Relaxed structures: Si7C

One point defect at a time was put into Si7C: C vacancy; Si vacancy (site 1 of 7); Si vacancy (site 5 of 7). The perfect cell has 32 atoms. Its lattice was held, and the atoms relaxed.

Si7C (C2/m), relaxed in PBEsol:
{"group": "C2/m", "cell": {"a": 23.964, "b": 3.629, "c": 6.341, "beta": 95.1}, "sites": [["C", "4i", 0.1449, 0.5, 0.0329], ["Si", "4i", 0.0122, 0.5, 0.6801], ["Si", "4i", 0.0248, 0, 0.162], ["Si", "4i", 0.1112, 0.5, 0.7399], ["Si", "4i", 0.1219, 0, 0.1637], ["Si", "4i", 0.1409, 0, 0.5468], ["Si", "4i", 0.226, 0.5, 0.0623], ["Si", "4i", 0.2373, 0, 0.593]]}

A neutral Si vacancy (site 1 of 7) in Si7C (C2/m), 32-atom cell, relaxed in PBEsol:
31
Lattice="-7.2585 0 0 -3.6293 0.5637 -6.3161 1.8146 -11.9818 -0.0003" pbc="T T T"
Si -3.675 -6.073 -6.004
Si -7.205 -6.034 -5.978
Si -5.443 -8.568 -5.378
Si -5.447 -10.914 -5.248
Si -1.825 -10.619 -4.791
Si -5.438 -2.286 -4.693
Si -9.078 -2.244 -4.659
Si -9.055 0.083 -4.181
Si -5.472 0.059 -4.188
Si -3.627 -5.419 -3.798
Si -7.259 -5.334 -3.763
Si -3.624 -3.127 -3.465
Si -7.262 -3.02 -3.407
Si -1.81 -8.715 -3.129
Si -5.448 -8.368 -2.913
Si -1.803 -6.339 -2.751
Si -5.448 -6.089 -2.598
Si 0.069 -11.566 -1.89
Si -3.705 -11.536 -1.901
Si -3.602 -9.181 -1.663
Si -0.024 -9.218 -1.672
Si -3.642 -2.811 -1.048
Si -7.249 -2.686 -0.953
Si -3.643 -0.495 -0.984
Si -1.804 -5.355 -0.554
Si -7.251 -0.302 -0.596
Si -5.448 -5.387 -0.423
C -1.812 -3.436 -0.263
C -5.442 -3.452 -0.197
C -3.26 -8.381 -0.021
C -0.367 -8.414 -0.041

A neutral Si vacancy (site 5 of 7) in Si7C (C2/m), 32-atom cell, relaxed in PBEsol:
31
Lattice="-7.2585 0 0 -3.6293 0.5637 -6.3161 1.8146 -11.9818 -0.0003" pbc="T T T"
Si -3.695 0.54 -6.24
C -7.292 -7.984 -6.093
C -3.726 -8.011 -6.12
Si -3.695 -6.09 -5.882
Si -7.323 -6.052 -5.829
Si -1.881 -8.874 -5.447
Si -5.507 -8.631 -5.27
Si -5.51 -10.969 -5.214
Si -5.529 -2.254 -4.557
Si -9.119 -2.221 -4.542
Si -9.275 0.121 -4.303
Si -5.38 0.102 -4.305
Si -3.689 -5.377 -3.693
Si -7.332 -5.254 -3.626
Si -3.69 -3.093 -3.349
Si -7.328 -2.932 -3.211
Si -1.877 -8.518 -2.974
Si -5.514 -8.355 -2.838
Si -1.874 -6.195 -2.559
Si -5.514 -6.071 -2.494
Si -3.823 -11.55 -1.887
Si 0.07 -11.57 -1.893
Si -3.677 -9.196 -1.628
Si -0.084 -9.228 -1.644
Si -3.693 -0.481 -0.974
Si -3.697 -2.818 -0.917
Si -0.065 -2.575 -0.739
Si -1.881 -5.397 -0.356
Si -5.509 -5.359 -0.305
C -1.913 -3.465 -0.093
C -5.478 -3.439 -0.066
